Relaxed structures: Ta2VFe

Films of Ta2VFe with (110) faces were cut to different thicknesses. Each has the bulk's composition, and bare surfaces. The in-plane lattice was held at the bulk's, and all atoms relaxed.

Ta2VFe (Fm-3m), relaxed in PBEsol:
{"group": "Fm-3m", "cell": {"a": 6.122}, "sites": [["Fe", "4b", 0, 0, 0.5], ["Ta", "8c", 0.25, 0.25, 0.25], ["V", "4a", 0, 0, 0]]}

The (110) surface of Ta2VFe (Fm-3m), 4.3 Å film, relaxed in r2SCAN:
8
Lattice="4.3556 0 0 0 6.1597 0 0 0 15.1643" pbc="T T F"
V 2.178 3.08 6.458
Ta 0 1.485 6.556
Ta 0 4.675 6.556
Fe 2.178 0 6.778
Fe 0 3.08 8.386
Ta 2.178 1.595 8.609
Ta 2.178 4.565 8.609
V 0 0 8.706

The (110) surface of Ta2VFe (Fm-3m), 4.3 Å film, relaxed in PBEsol:
8
Lattice="4.3288 0 0 0 6.1218 0 0 0 15.1643" pbc="T T F"
V 2.164 3.061 6.499
Ta 0 1.477 6.561
Ta 0 4.644 6.561
Fe 2.164 0 6.765
Fe 0 3.061 8.399
Ta 2.164 1.583 8.603
Ta 2.164 4.538 8.603
V 0 0 8.665

The (110) surface of Ta2VFe (Fm-3m), 6.5 Å film, relaxed in r2SCAN:
12
Lattice="4.3556 0 0 0 6.1597 0 0 0 17.3286" pbc="T T F"
V 2.178 3.08 6.446
Ta 0 1.508 6.513
Ta 0 4.652 6.513
Fe 2.178 0 6.706
V 0 0 8.664
Ta 2.178 1.557 8.664
Fe 0 3.08 8.664
Ta 2.178 4.602 8.664
Fe 2.178 0 10.622
Ta 0 1.508 10.816
Ta 0 4.652 10.816
V 2.178 3.08 10.883

The (110) surface of Ta2VFe (Fm-3m), 6.5 Å film, relaxed in PBEsol:
12
Lattice="4.3288 0 0 0 6.1218 0 0 0 17.3286" pbc="T T F"
Ta 0 1.505 6.525
V 2.164 3.061 6.484
Ta 0 4.616 6.525
Fe 2.164 0 6.713
V 0 0 8.664
Ta 2.164 1.55 8.664
Fe 0 3.061 8.664
Ta 2.164 4.572 8.664
Fe 2.164 0 10.615
Ta 0 1.505 10.803
V 2.164 3.061 10.844
Ta 0 4.616 10.803

The (110) surface of Ta2VFe (Fm-3m), 8.7 Å film, relaxed in r2SCAN:
16
Lattice="4.3556 0 0 0 6.1597 0 0 0 19.4928" pbc="T T F"
V 2.178 3.08 6.425
Ta 0 1.507 6.517
Ta 0 4.652 6.517
Fe 2.178 0 6.701
Ta 2.178 1.55 8.638
Fe 0 3.08 8.603
Ta 2.178 4.61 8.638
V 0 0 8.673
V 2.178 3.08 10.82
Fe 2.178 0 10.89
Ta 0 1.53 10.855
Ta 0 4.629 10.855
Fe 0 3.08 12.791
Ta 2.178 1.572 12.976
Ta 2.178 4.587 12.976
V 0 0 13.068

The (110) surface of Ta2VFe (Fm-3m), 8.7 Å film, relaxed in PBEsol:
16
Lattice="4.3288 0 0 0 6.1218 0 0 0 19.4928" pbc="T T F"
Ta 0 1.505 6.539
V 2.164 3.061 6.488
Ta 0 4.617 6.539
Fe 2.164 0 6.708
Ta 2.164 1.541 8.645
Fe 0 3.061 8.626
Ta 2.164 4.58 8.645
V 0 0 8.667
Ta 0 1.52 10.848
V 2.164 3.061 10.826
Ta 0 4.602 10.848
Fe 2.164 0 10.867
Fe 0 3.061 12.785
V 0 0 13.005
Ta 2.164 1.556 12.954
Ta 2.164 4.566 12.954

The (110) surface of Ta2VFe (Fm-3m), 10.8 Å film, relaxed in r2SCAN:
20
Lattice="4.3556 0 0 0 6.1597 0 0 0 21.6571" pbc="T T F"
V 2.178 3.08 6.412
Ta 0 1.51 6.517
Ta 0 4.649 6.517
Fe 2.178 0 6.686
V 0 0 8.643
Ta 2.178 1.549 8.647
Fe 0 3.08 8.602
Ta 2.178 4.611 8.647
Fe 2.178 0 10.829
Ta 0 1.534 10.829
V 2.178 3.08 10.829
Ta 0 4.625 10.829
V 0 0 13.014
Ta 2.178 1.549 13.01
Ta 2.178 4.611 13.01
Fe 0 3.08 13.055
Fe 2.178 0 14.971
Ta 0 1.51 15.14
Ta 0 4.649 15.14
V 2.178 3.08 15.245

The (110) surface of Ta2VFe (Fm-3m), 10.8 Å film, relaxed in PBEsol:
20
Lattice="4.3288 0 0 0 6.1218 0 0 0 21.6571" pbc="T T F"
Ta 0 1.509 6.54
V 2.164 3.061 6.475
Ta 0 4.613 6.54
Fe 2.164 0 6.703
Fe 0 3.061 8.62
V 0 0 8.654
Ta 2.164 1.539 8.66
Ta 2.164 4.582 8.66
Fe 2.164 0 10.829
Ta 0 1.525 10.829
V 2.164 3.061 10.829
Ta 0 4.597 10.829
V 0 0 13.003
Ta 2.164 1.539 12.997
Fe 0 3.061 13.037
Ta 2.164 4.582 12.997
Fe 2.164 0 14.954
Ta 0 1.509 15.117
Ta 0 4.613 15.117
V 2.164 3.061 15.183
